Relaxed structures: Be2Si2P3As

In Be2Si2P3As, one Si atom in 16 was replaced by Ge or Sn. All runs used one cell of 64 atoms, in which the atoms and the lattice relaxed.

Be2Si2P3As (C2), relaxed in PBEsol:
{"group": "C2", "cell": {"a": 11.477, "b": 5.143, "c": 5.15, "beta": 116.49}, "sites": [["As", "2a", 0, 0.7638, 0], ["Be", "4c", 0.1283, 0.9997, 0.87], ["P", "2b", 0, 0.2245, 0.5], ["P", "4c", 0.25, 0.7416, 0.7649], ["Si", "4c", 0.1268, 0.4859, 0.3825]]}

Sn substituting for Si in Be2Si2P3As (C2), 1 in 16, relaxed in HSE06:
64
Lattice="-4.6186 0.0008 9.2725 11.5463 0.001 -0.0033 -2.3084 10.354 4.6376" pbc="T T T"
P 2.337 1.246 1.115
Si 0.581 2.516 1.778
P 10.386 1.183 2.307
P 4.613 3.759 2.323
Si 8.679 2.547 2.88
Si 2.882 5.105 2.863
P 1.128 3.842 3.535
P 6.913 6.405 3.514
P 6.947 1.368 3.687
Be -0.525 5.177 4.032
Be 5.264 7.727 4.002
Be 5.231 2.625 4.065
As 3.467 1.345 4.635
As -2.288 3.962 4.645
As 3.465 6.538 4.629
As -2.268 9.108 4.627
Be 1.687 2.586 5.23
Be 7.464 5.175 5.239
Be 1.652 7.735 5.224
Be 7.512 10.344 5.219
Be 7.472 0.009 5.287
P 0.014 1.255 5.7
P 0.015 6.411 5.734
P 5.96 8.91 5.673
P 5.795 3.863 5.757
Si -1.725 2.523 6.409
Si 4.043 5.13 6.407
Si -1.729 7.686 6.414
Sn 4.04 10.285 6.404
P 2.318 3.787 6.933
P -3.449 1.186 6.989
P -3.448 6.332 6.966
P 2.15 8.827 7
Si 6.349 2.522 7.506
Si 0.573 5.104 7.499
Si 6.375 7.669 7.499
Si 0.526 10.269 7.521
P 4.594 1.247 8.166
P -1.195 3.855 8.166
P 4.586 6.442 8.169
P -1.227 9.014 8.183
Be 2.95 2.609 8.632
Be -2.812 0 8.681
Be -2.837 5.174 8.676
Be 2.909 7.743 8.701
Be -2.869 10.353 8.657
As 1.103 1.465 9.122
As -4.617 3.94 9.28
As 1.143 6.507 9.292
As 6.915 9.116 9.268
Be -0.653 2.61 9.864
Be 5.148 5.177 9.87
Be -0.63 7.764 9.879
P 3.493 3.831 10.367
P -2.28 6.429 10.377
P 3.491 9.024 10.377
Si 1.735 5.078 11.043
Si -4.037 7.695 11.042
Si 1.734 10.283 11.045
P -5.769 6.354 11.588
P 0.004 8.947 11.59
Si 4.046 7.691 12.129
Si -1.742 10.291 12.089
P -3.481 9.021 12.797

Sn substituting for Si in Be2Si2P3As (C2), 1 in 16, relaxed in PBEsol:
64
Lattice="-4.6091 0.0003 9.2468 11.526 0.0033 -0.0017 -2.3016 10.3196 4.6252" pbc="T T T"
P 2.338 1.243 1.105
Si 0.578 2.508 1.77
P 10.367 1.166 2.3
P 4.607 3.73 2.319
Si 8.663 2.539 2.875
Si 2.882 5.09 2.858
P 1.124 3.83 3.533
P 6.898 6.385 3.516
P 6.929 1.365 3.69
Be -0.519 5.16 4.021
Be 5.26 7.704 3.989
Be 5.224 2.617 4.057
As 3.462 1.356 4.623
As -2.283 3.964 4.632
As 3.463 6.535 4.616
As -2.262 9.091 4.613
Be 1.682 2.579 5.216
Be 7.449 5.16 5.226
Be 1.649 7.71 5.208
Be 7.5 10.315 5.204
Be 7.456 0.01 5.276
P 5.961 8.882 5.647
P 0.023 1.251 5.673
P 5.792 3.852 5.734
P 0.022 6.391 5.71
Si -1.721 2.513 6.39
Si 4.038 5.116 6.392
Si -1.725 7.66 6.396
Sn 4.038 10.251 6.387
P 2.317 3.759 6.915
P -3.44 6.296 6.947
P -3.442 1.168 6.971
P 2.15 8.782 6.982
Si 6.339 2.515 7.486
Si 0.576 5.087 7.481
Si 6.366 7.645 7.479
Si 0.527 10.233 7.504
P 4.583 1.245 8.154
P -1.194 3.841 8.152
P 4.576 6.424 8.16
P -1.23 8.983 8.174
Be 2.953 2.601 8.61
Be -2.862 10.319 8.634
Be -2.803 0.001 8.659
Be -2.826 5.157 8.652
Be 2.912 7.719 8.68
As 1.101 1.479 9.095
As 6.902 9.102 9.244
As -4.608 3.945 9.252
As 1.144 6.502 9.268
Be -0.655 2.603 9.84
Be 5.136 5.162 9.845
Be -0.63 7.739 9.854
P 3.495 3.818 10.33
P -2.269 6.407 10.34
P 3.497 8.995 10.339
Si 1.735 5.062 11.014
Si -4.029 7.669 11.011
Si 1.738 10.249 11.016
P -5.756 6.317 11.556
P 0.007 8.905 11.558
Si 4.041 7.666 12.098
Si -1.737 10.257 12.057
P -3.477 8.991 12.772
